Relaxed structures: Nd2V2O7

In Nd2V2O7, every Nd atom was replaced by La or Pr. Each began in the structure of Nd2V2O7, and the atoms and the lattice relaxed within its symmetry.

Pr2V2O7 (Fd-3m), spin-polarized, relaxed in SCAN (VASP):
{"group": "Fd-3m", "origin": 2, "cell": {"a": 10.195}, "sites": [["O", "8a", 0.125, 0.125, 0.125], ["O", "48f", 0.0761, 0.375, 0.875], ["Pr", "16c", 0, 0, 0], ["V", "16d", 0, 0, 0.5]]}
